Relaxed structures: Au5Ga2Sn2

In Au5Ga2Sn2, a fraction x of the Sn atoms was replaced by Pb. Every composition used one cell of 9 atoms with 2 of these sites, and the atoms and the lattice relaxed.

Au5Ga2Sn2 (P-1), relaxed in r2SCAN (our DFT code):
{"group": "P-1", "cell": {"a": 3.861, "b": 6.924, "c": 7.304, "alpha": 86.35, "beta": 74.8, "gamma": 74.15}, "sites": [["Au", "1a", 0, 0, 0], ["Au", "2i", 0.1293, 0.2872, 0.4575], ["Au", "2i", 0.133, 0.5911, 0.1464], ["Ga", "2i", 0.2686, 0.6765, 0.7857], ["Sn", "2i", 0.4061, 0.8965, 0.2938]]}

Au5Ga2Sn2 (P-1), relaxed in PBEsol (our DFT code):
{"group": "P-1", "cell": {"a": 3.823, "b": 6.872, "c": 7.26, "alpha": 87.03, "beta": 74.84, "gamma": 74.14}, "sites": [["Au", "1a", 0, 0, 0], ["Au", "2i", 0.1246, 0.2898, 0.4635], ["Au", "2i", 0.135, 0.5902, 0.1424], ["Ga", "2i", 0.2716, 0.6757, 0.7808], ["Sn", "2i", 0.4052, 0.899, 0.2925]]}

Au5Ga2Sn2 (P-1), relaxed in optPBE-vdW (VASP):
{"group": "P-1", "cell": {"a": 3.943, "b": 7.064, "c": 7.431, "alpha": 87.06, "beta": 74.76, "gamma": 74.1}, "sites": [["Au", "1a", 0, 0, 0], ["Au", "2i", 0.1278, 0.2869, 0.4589], ["Au", "2i", 0.134, 0.5889, 0.1442], ["Ga", "2i", 0.2711, 0.6762, 0.783], ["Sn", "2i", 0.4084, 0.8931, 0.293]]}

Au5Ga2Sn2 (P-1), relaxed in HSE06 (our DFT code):
{"group": "P-1", "cell": {"a": 3.817, "b": 6.945, "c": 7.355, "alpha": 86.95, "beta": 75.1, "gamma": 74.43}, "sites": [["Au", "1a", 0, 0, 0], ["Au", "2i", 0.1247, 0.2912, 0.4617], ["Au", "2i", 0.1335, 0.5928, 0.1446], ["Ga", "2i", 0.2692, 0.677, 0.7847], ["Sn", "2i", 0.4034, 0.9021, 0.295]]}

Au5Ga2SnPb (Cm), relaxed in PBEsol (our DFT code):
{"group": "Cm", "cell": {"a": 13.339, "b": 3.897, "c": 9.552, "beta": 132.86}, "sites": [["Au", "2a", 0.0094, 0, 0.0143], ["Au", "2a", 0.0805, 0.5, 0.4499], ["Au", "2a", 0.2178, 0.5, 0.8569], ["Au", "2a", 0.2754, 0, 0.1397], ["Au", "2a", 0.4185, 0, 0.5358], ["Ga", "2a", 0.0487, 0, 0.7786], ["Ga", "2a", 0.4429, 0.5, 0.2131], ["Pb", "2a", 0.302, 0, 0.7105], ["Sn", "2a", 0.2047, 0.5, 0.3011]]}

Au5Ga2SnPb (Cm), relaxed in optPBE-vdW (VASP):
{"group": "Cm", "cell": {"a": 13.796, "b": 4.003, "c": 9.716, "beta": 132.51}, "sites": [["Au", "2a", 0.0827, 0.5, 0.4629], ["Au", "2a", 0.2217, 0.5, 0.86], ["Au", "2a", 0.2873, 0, 0.1461], ["Au", "2a", 0.4209, 0, 0.5544], ["Au", "2a", 0.4852, 0.5, 0.9812], ["Ga", "2a", 0.0591, 0, 0.7927], ["Ga", "2a", 0.452, 0.5, 0.2219], ["Pb", "2a", 0.1992, 0.5, 0.2852], ["Sn", "2a", 0.2919, 0, 0.6957]]}

Au5Ga2SnPb (Cm), relaxed in HSE06 (our DFT code):
{"group": "Cm", "cell": {"a": 13.481, "b": 3.909, "c": 9.717, "beta": 133.02}, "sites": [["Au", "2a", 0.0781, 0.5, 0.4608], ["Au", "2a", 0.2256, 0.5, 0.8575], ["Au", "2a", 0.2812, 0, 0.144], ["Au", "2a", 0.4215, 0, 0.5546], ["Au", "2a", 0.4916, 0.5, 0.9862], ["Ga", "2a", 0.0589, 0, 0.7904], ["Ga", "2a", 0.4501, 0.5, 0.2173], ["Pb", "2a", 0.1994, 0.5, 0.2939], ["Sn", "2a", 0.2935, 0, 0.6952]]}

Au5Ga2Pb2 (C2/m), relaxed in PBEsol (our DFT code):
{"group": "C2/m", "cell": {"a": 13.394, "b": 3.954, "c": 9.618, "beta": 132.88}, "sites": [["Au", "2a", 0, 0, 0], ["Au", "4i", 0.0746, 0.5, 0.4499], ["Au", "4i", 0.2215, 0.5, 0.8605], ["Ga", "4i", 0.0533, 0, 0.785], ["Pb", "4i", 0.2056, 0.5, 0.2988]]}
